Relaxed structures: CrAlF6

One point defect at a time was put into CrAlF6: F vacancy; Cr vacancy. The perfect cell has 48 atoms. Its lattice was held, and the atoms relaxed.

A neutral F vacancy in CrAlF6 (P-31c), 48-atom cell, spin-polarized, relaxed in r2SCAN:
47
Lattice="-7.0919 4.0945 0 -7.0919 -4.0945 0 4.7279 0 8.7169" pbc="T T T"
Cr -7.092 -4.076 0.011
F -10.345 -1.306 1.114
F -5.689 -1.276 1.145
F -7.918 -0.283 1.089
F -3.199 -0.15 1.117
F -12.588 -0.139 1.145
F -10.123 1.392 1.12
F -5.387 1.388 1.134
F -8.02 2.808 1.156
Al -2.381 -1.378 2.171
Al -4.728 2.732 2.171
Al -7.025 -1.17 2.312
F -6.566 -2.693 3.057
F -1.59 -0.137 3.234
F -6.191 2.801 3.24
F -3.849 -1.257 3.251
F -8.53 -1.233 3.259
F -11.006 -0.148 3.253
F -6.252 -0.017 3.328
F -8.827 1.412 3.255
F -4.049 1.433 3.261
Cr -0.018 -0.01 4.314
Cr -9.479 0.008 4.392
Cr -4.669 0.038 4.414
F -0.625 -1.406 5.448
F 1.538 0.177 5.41
F -0.894 1.257 5.413
F -3.278 -2.808 5.475
F -5.371 -1.401 5.468
F -3.13 0.118 5.499
F -7.901 0.166 5.463
F -5.597 1.289 5.517
F -3.02 2.659 5.469
Al -4.747 -2.748 6.538
Al -7.103 1.379 6.549
Al -2.32 1.358 6.551
F -1.585 2.575 7.521
F -1.454 -2.761 7.584
F -4.101 -1.437 7.618
F 0.673 -1.411 7.607
F -6.291 0.143 7.603
F -1.545 0.071 7.581
F 3.129 0.147 7.586
F -3.802 1.242 7.623
F 0.87 1.258 7.585
Cr -4.757 -0.012 8.701
Cr -0.012 -0.008 8.706

A neutral F vacancy in CrAlF6 (P-31c), 48-atom cell, spin-polarized, relaxed in PBEsol:
47
Lattice="-7.1189 4.1101 0 -7.1189 -4.1101 0 4.7459 0 8.7111" pbc="T T T"
Cr -14.225 0.003 0
F -10.385 -1.301 1.108
F -5.717 -1.28 1.135
F -7.955 -0.283 1.082
F -3.216 -0.152 1.114
F -12.647 -0.148 1.131
F -10.15 1.397 1.112
F -5.402 1.391 1.13
F -8.047 2.842 1.145
Al -2.389 -1.38 2.17
Al -4.745 2.74 2.172
Al -7.056 -1.174 2.309
F -6.609 -2.715 3.04
F -1.591 -0.143 3.241
F -6.214 2.819 3.241
F -3.865 -1.254 3.253
F -8.566 -1.23 3.263
F -11.042 -0.15 3.253
F -6.273 -0.02 3.331
F -8.865 1.414 3.255
F -4.069 1.434 3.265
Cr -0.017 -0.009 4.313
Cr -9.514 0.009 4.387
Cr -4.689 0.037 4.409
F -0.623 -1.41 5.446
F 1.541 0.183 5.403
F -0.896 1.257 5.409
F -3.289 -2.826 5.47
F -5.383 -1.402 5.459
F -3.149 0.121 5.488
F -7.94 0.17 5.458
F -5.617 1.285 5.509
F -3.025 2.677 5.462
Al -4.764 -2.757 6.535
Al -7.127 1.384 6.545
Al -2.331 1.36 6.543
F -1.604 2.591 7.524
F -1.458 -2.79 7.593
F -4.119 -1.437 7.619
F 0.669 -1.416 7.609
F -6.308 0.145 7.604
F -1.545 0.075 7.58
F 3.16 0.162 7.6
F -3.818 1.24 7.621
F 0.878 1.258 7.584
Cr -4.774 -0.012 8.696
Cr -0.013 -0.01 8.703

A neutral F vacancy in CrAlF6 (P-31c), 48-atom cell, spin-polarized, relaxed in r2SCAN+rVV10:
47
Lattice="-7.0383 4.0636 0 -7.0383 -4.0636 0 4.6922 0 8.6964" pbc="T T T"
Cr -7.045 -4.034 0.019
F -10.258 -1.311 1.112
F -5.634 -1.285 1.138
F -7.848 -0.257 1.088
F -12.488 -0.119 1.145
F -3.165 -0.131 1.116
F -10.066 1.383 1.118
F -5.366 1.378 1.132
F -7.948 2.772 1.153
Al -2.362 -1.367 2.166
Al -4.694 2.711 2.165
Al -6.971 -1.171 2.301
F -6.482 -2.672 3.07
F -3.829 -1.263 3.24
F -8.478 -1.249 3.239
F -10.932 -0.13 3.242
F -1.583 -0.117 3.222
F -8.74 1.398 3.243
F -4.002 1.421 3.25
F -6.154 2.765 3.232
F -6.215 -0.005 3.315
Cr -0.017 -0.01 4.309
Cr -9.405 0.004 4.376
Cr -4.635 0.036 4.402
F -0.644 -1.397 5.437
F 1.536 0.153 5.405
F -0.877 1.265 5.405
F -3.242 -2.774 5.462
F -5.348 -1.393 5.456
F -7.832 0.144 5.45
F -3.099 0.103 5.488
F -5.548 1.293 5.504
F -3.017 2.64 5.457
Al -4.709 -2.728 6.523
Al -7.052 1.366 6.533
Al -2.305 1.353 6.537
F -1.567 2.568 7.509
F -1.456 -2.727 7.564
F -4.048 -1.426 7.599
F 0.683 -1.401 7.586
F -6.253 0.124 7.582
F -1.543 0.062 7.564
F 3.098 0.129 7.568
F -3.787 1.251 7.601
F 0.855 1.266 7.566
Cr -4.721 -0.011 8.681
Cr -0.012 -0.008 8.684

A neutral Cr vacancy in CrAlF6 (P-31c), 48-atom cell, spin-polarized, relaxed in r2SCAN:
{"group": "R-3", "cell": {"a": 8.189, "c": 26.151}, "sites": [["Al", "18f", 0.0037, 0.3268, 0.9196], ["Cr", "3b", 0, 0, 0.5], ["Cr", "6c", 0, 0, 0.1655], ["Cr", "6c", 0, 0, 0.332], ["F", "18f", 0.0794, 0.8655, 0.4571], ["F", "18f", 0.0832, 0.8728, 0.7934], ["F", "18f", 0.0869, 0.2127, 0.6257], ["F", "18f", 0.0894, 0.8749, 0.1256], ["F", "18f", 0.0936, 0.5451, 0.6189], ["F", "18f", 0.0954, 0.2146, 0.2902]]}

A neutral Cr vacancy in CrAlF6 (P-31c), 48-atom cell, spin-polarized, relaxed in PBEsol:
{"group": "R-3", "cell": {"a": 8.22, "c": 26.133}, "sites": [["Al", "18f", 0.0045, 0.326, 0.9197], ["Cr", "3b", 0, 0, 0.5], ["Cr", "6c", 0, 0, 0.1653], ["Cr", "6c", 0, 0, 0.3319], ["F", "18f", 0.0775, 0.8662, 0.4574], ["F", "18f", 0.0806, 0.8714, 0.7936], ["F", "18f", 0.0848, 0.2111, 0.626], ["F", "18f", 0.089, 0.8741, 0.126], ["F", "18f", 0.0926, 0.5455, 0.6189], ["F", "18f", 0.095, 0.2131, 0.2905]]}

A neutral Cr vacancy in CrAlF6 (P-31c), 48-atom cell, spin-polarized, relaxed in r2SCAN+rVV10:
{"group": "R-3", "cell": {"a": 8.127, "c": 26.089}, "sites": [["Al", "18f", 0.0033, 0.3249, 0.9198], ["Cr", "3b", 0, 0, 0.5], ["Cr", "6c", 0, 0, 0.1659], ["Cr", "6c", 0, 0, 0.3321], ["F", "18f", 0.0815, 0.8662, 0.4569], ["F", "18f", 0.0872, 0.8747, 0.7931], ["F", "18f", 0.0905, 0.214, 0.6257], ["F", "18f", 0.0928, 0.8769, 0.1258], ["F", "18f", 0.0958, 0.5476, 0.6193], ["F", "18f", 0.0966, 0.2159, 0.2902]]}
